Relaxed structures: MoSSe

Sheets with different numbers of (0001) layers were taken from layered MoSSe, stacked as in the bulk. Each sheet stands free in vacuum, and its atoms and in-plane lattice relaxed.

A sheet of MoSSe (P63mc), 1 layer, relaxed in PBE+D3(BJ) (VASP):
3
Lattice="3.2165 0 0 -1.6083 2.7856 0 0 0 16.2427" pbc="T T F"
Se 0 0 6.5
Mo 1.608 0.929 8.212
S 0 0 9.745

A sheet of MoSSe (P63mc), 2 layers, relaxed in PBE+D3(BJ) (VASP):
6
Lattice="3.2138 0 0 -1.6069 2.7832 0 0 0 22.4275" pbc="T T F"
Se 0 0 6.482
Mo 1.607 0.928 8.194
S 0 0 9.726
Se 1.607 0.928 12.703
Mo 0 0 14.414
S 1.607 0.928 15.948

A sheet of MoSSe (P63mc), 4 layers, relaxed in PBE+D3(BJ) (VASP):
12
Lattice="3.2126 0 0 -1.6063 2.7822 0 0 0 34.797" pbc="T T F"
Se 0 0 6.447
Mo 1.606 0.927 8.16
S 0 0 9.693
Se 1.606 0.927 12.67
Mo 0 0 14.382
S 1.606 0.927 15.913
Se 0 0 18.89
Mo 1.606 0.927 20.602
S 0 0 22.132
Se 1.606 0.927 25.102
Mo 0 0 26.814
S 1.606 0.927 28.347
